Relaxed structures: Pb3SSe2

In Pb3SSe2, every Pb atom was replaced by Zn, Ge, Cd or Sn. Each began in the structure of Pb3SSe2, and the atoms and the lattice relaxed within its symmetry.

Pb3SSe2 (P-3m1), unstable to distortion according to a learned potential, relaxed in PBEsol (GPAW):
{"group": "P-3m1", "cell": {"a": 5.172, "c": 6.38}, "sites": [["Pb", "1a", 0, 0, 0], ["Pb", "2d", "1/3", "2/3", 0.6524], ["S", "1b", 0, 0, 0.5], ["Se", "2d", "1/3", "2/3", 0.1813]]}

Sn3SSe2 (P-3m1), unstable to distortion according to a learned potential, relaxed in PBEsol (GPAW):
{"group": "P-3m1", "cell": {"a": 5.111, "c": 5.981}, "sites": [["S", "1b", 0, 0, 0.5], ["Se", "2d", "1/3", "2/3", 0.1787], ["Sn", "1a", 0, 0, 0], ["Sn", "2d", "1/3", "2/3", 0.6585]]}

Sn3SSe2 (P-3m1), held on the lattice of Pb3SSe2, relaxed in PBEsol (GPAW):
{"group": "P-3m1", "cell": {"a": 5.172, "c": 6.379}, "sites": [["S", "1b", 0, 0, 0.5], ["Se", "2d", "1/3", "2/3", 0.1888], ["Sn", "1a", 0, 0, 0], ["Sn", "2d", "1/3", "2/3", 0.6428]]}
